Relaxed structures: HfTiS3Se

One point defect at a time was put into HfTiS3Se: S vacancy (site 2 of 3); Se vacancy. The perfect cell has 24 atoms. Its lattice was held, and the atoms relaxed.

HfTiS3Se (P3m1), relaxed in PBE+D3(BJ) (GPAW):
{"group": "P3m1", "cell": {"a": 3.519, "c": 11.437}, "sites": [["Hf", "1a", 0, 0, 0.9913], ["S", "1b", "1/3", "2/3", 0.3826], ["S", "1b", "1/3", "2/3", 0.8625], ["S", "1c", "2/3", "1/3", 0.6215], ["Se", "1c", "2/3", "1/3", 0.1399], ["Ti", "1a", 0, 0, 0.5022]]}

A neutral S vacancy (site 2 of 3) in HfTiS3Se (P3m1), 24-atom cell, spin-polarized, relaxed in PBE+D3(BJ) (GPAW):
{"group": "P3m1", "cell": {"a": 7.039, "c": 11.437}, "sites": [["Hf", "1b", "1/3", "2/3", 0.0089], ["Hf", "3d", 0.3372, 0.1686, 0.0062], ["S", "1a", 0, 0, 0.6188], ["S", "1c", "2/3", "1/3", 0.3799], ["S", "3d", 0.0016, 0.5008, 0.618], ["S", "3d", 0.1656, 0.3311, 0.3779], ["S", "3d", 0.5015, 0.003, 0.1377], ["Se", "1c", "2/3", "1/3", 0.8595], ["Se", "3d", 0.1658, 0.3316, 0.8614], ["Ti", "1b", "1/3", "2/3", 0.4961], ["Ti", "3d", 0.3333, 0.1666, 0.4988]]}

A neutral Se vacancy in HfTiS3Se (P3m1), 24-atom cell, spin-polarized, relaxed in PBE+D3(BJ) (GPAW):
{"group": "P3m1", "cell": {"a": 7.039, "c": 11.437}, "sites": [["Hf", "1c", "2/3", "1/3", 0.0066], ["Hf", "3d", 0.1681, 0.3362, 0.01], ["S", "1a", 0, 0, 0.3777], ["S", "1b", "1/3", "2/3", 0.1385], ["S", "1b", "1/3", "2/3", 0.6167], ["S", "3d", 0.3318, 0.1659, 0.6183], ["S", "3d", 0.332, 0.166, 0.1364], ["S", "3d", 0.5005, 0.001, 0.3785], ["Se", "3d", 0.0035, 0.5018, 0.8595], ["Ti", "1c", "2/3", "1/3", 0.4982], ["Ti", "3d", 0.1663, 0.3326, 0.4978]]}
